Relaxed structures: MoVS2Se2

Biaxial strain was applied to MoVS2Se2 in the (0001) plane. Positive strain is tensile. Indices refer to the conventional cell of the ordered crystal (P-6m2). The atoms and the rest of the lattice relaxed, so that the only stress is the imposed one.

MoVS2Se2 (P-6m2), -1.2% biaxial strain in the (0001) plane, spin-polarized, relaxed in PBE+D3(BJ) (VASP):
{"group": "P-6m2", "cell": {"a": 3.168, "c": 12.315}, "sites": [["Mo", "1c", "1/3", "2/3", 0], ["S", "2g", 0, 0, 0.1266], ["Se", "2h", "1/3", "2/3", 0.3674], ["V", "1b", 0, 0, 0.5]]}

MoVS2Se2 (P-6m2), +1.2% biaxial strain in the (0001) plane, spin-polarized, relaxed in PBE+D3(BJ) (VASP):
{"group": "P-6m2", "cell": {"a": 3.245, "c": 12.201}, "sites": [["Mo", "1c", "1/3", "2/3", 0], ["S", "2g", 0, 0, 0.1257], ["Se", "2h", "1/3", "2/3", 0.3681], ["V", "1b", 0, 0, 0.5]]}
